IrRhCo10 (Cm)

The starting structure is that of Co (P-3m1), with 1/12 of the Co replaced by Rh and 1/12 of the Co replaced by Ir in one ordered arrangement.

Structure relaxed by PBEsol in a DFT program. Also run on that structure: the hybrid HSE06. Relaxed separately: the machine-learned potential PET-OMat-S.

Computing times, on virtual CPUs of a shared AMD EPYC server
Method | k-points | One run
PBEsol | 11×7×11 | 2.8 min on 6 CPUs
r2SCAN | 11×7×11 | 2 min on 6 CPUs
HSE06 | 10×7×10 | 7 min on 16 CPUs
PET-OMat-S | n/a | under 1 s on 1 CPU
One run is the wall time to compute the 12-atom cell from scratch, at fixed geometry with those k-points, plus any analysis of its bands, orbitals and charges, which differs between methods.

HSE06 tends to make a metal's bands too wide and its moments too large, so a GGA is often nearer to measurement. The spins were started parallel, and another order may lie lower.

data_IrRhCo10
_symmetry_space_group_name_H-M 'Cm'
_symmetry_Int_Tables_number 8
_cell_length_a 24.527
_cell_length_b 2.533
_cell_length_c 4.333
_cell_angle_alpha 90
_cell_angle_beta 100.08
_cell_angle_gamma 90
loop_
_atom_site_label
_atom_site_fract_x
_atom_site_fract_y
_atom_site_fract_z
Co1 0.5456 0 0.2144
Co2 0.1285 0 0.4584
Co3 0.6288 0 0.965
Co4 0.2093 0 0.8768
Co5 0.7907 0 0.1227
Co6 0.3708 0 0.0342
Co7 0.7094 0 0.3771
Co8 0.2906 0 0.6219
Co9 0.8719 0 0.542
Co10 0.4549 0 0.7884
Rh1 0.9561 0 0.2809
Ir1 0.0433 0 0.7182

At 0 K, PET-OMat-S finds no imaginary vibration at the zone centre. In PBEsol it is unstable against its elements.

Property | PBEsol | HSE06 | PET-OMat-S
Formation energy (eV/atom) | 0.036 | n/a | 0.022
Spin moment per atom (μB) | 1.32 | 1.76 | n/a
Volume per atom (Å³) | 11.04 | n/a | 11.46
Bulk modulus (GPa) | n/a | n/a | 152

It has no band gap in PBEsol, and the states at the Fermi level are mainly Co d. It has none in HSE06 either.